Crystal record: Ti3HfCN3 (P4mm)

The starting structure is that of TiN (Fm-3m), with 1/4 of the N replaced by C and 1/4 of the Ti replaced by Hf in one ordered arrangement.

Structure relaxed by PBEsol in our DFT code. Relaxed separately: the machine-learned potential SevenNet-0.

Computing times, on virtual CPUs of a shared Intel Xeon (Granite Rapids) server
Method | k-points | One run
PBEsol (our DFT code) | 12×12×4 | 79 s on 1 CPU
r2SCAN (VASP) | 12×12×4 | not given
SevenNet-0 | n/a | under 1 s on 1 CPU
One run is the wall time to compute the 8-atom cell from scratch, at fixed geometry with those k-points, plus any analysis of its bands, orbitals and charges, which differs between methods.

The density of states is a broadened average over interpolated bands, and can be 20% or more from the value at the Fermi level itself. The formation energy's elemental references include diamond-cubic C.

Tetragonal, P4mm (No. 99), with a = 3.053 Å, c = 8.655 Å
C 1a (0, 0, 0.742)
N 1b (1/2, 1/2, 0.499), 1a (0, 0, 0.256), 1b (1/2, 1/2, 0.005)
Ti 1b (1/2, 1/2, 0.736), 1a (0, 0, 0.499), 1b (1/2, 1/2, 0.264)
Hf 1a (0, 0, 0.999)

At 0 K, PBEsol finds no imaginary vibration at the zone centre.

Property | PBEsol | SevenNet-0
Formation energy (eV/atom) | −1.668 | −1.606
Volume per atom (Å³) | 10.08 | 10.38
Bulk modulus (GPa) | 275 | 281
Density of states at E_F (states/eV per atom) | 0.35 | n/a
Shear modulus (GPa) | 191 | 142
Debye temperature from elasticity (K) | 756 | 661
Highest phonon at Γ (cm⁻¹) | 639 | 604

It has no band gap in PBEsol, and the states at the Fermi level are mainly Ti d.